Relaxed structures: BaZnIn

The crystal structure of BaZnIn was changed from C2/m to P63/mmc or P-6m2. The composition was held, and the atoms and the lattice relaxed within each structure's symmetry.

BaZnIn (C2/m), relaxed in r2SCAN (VASP):
{"group": "C2/m", "cell": {"a": 11.629, "b": 5.035, "c": 8.36, "beta": 133.78}, "sites": [["Ba", "4i", 0.2468, 0.5, 0.6919], ["In", "4i", 0.0733, 0.5, 0.9045], ["Zn", "4i", 0.0653, 0, 0.7194]]}

BaZnIn (P63/mmc), unstable to distortion according to a learned potential, relaxed in PBEsol (Quantum ESPRESSO):
{"group": "P6_3/mmc", "cell": {"a": 4.961, "c": 16.427}, "sites": [["Ba", "2a", 0, 0, 0], ["Ba", "2b", 0, 0, 0.25], ["In", "4f", "1/3", "2/3", 0.6343], ["Zn", "4f", "1/3", "2/3", 0.125]]}

BaZnIn (P-6m2), unstable to distortion according to a learned potential, relaxed in PBEsol (Quantum ESPRESSO):
{"group": "P-6m2", "cell": {"a": 4.929, "c": 4.191}, "sites": [["Ba", "1e", "2/3", "1/3", 0], ["In", "1d", "1/3", "2/3", 0.5], ["Zn", "1b", 0, 0, 0.5]]}
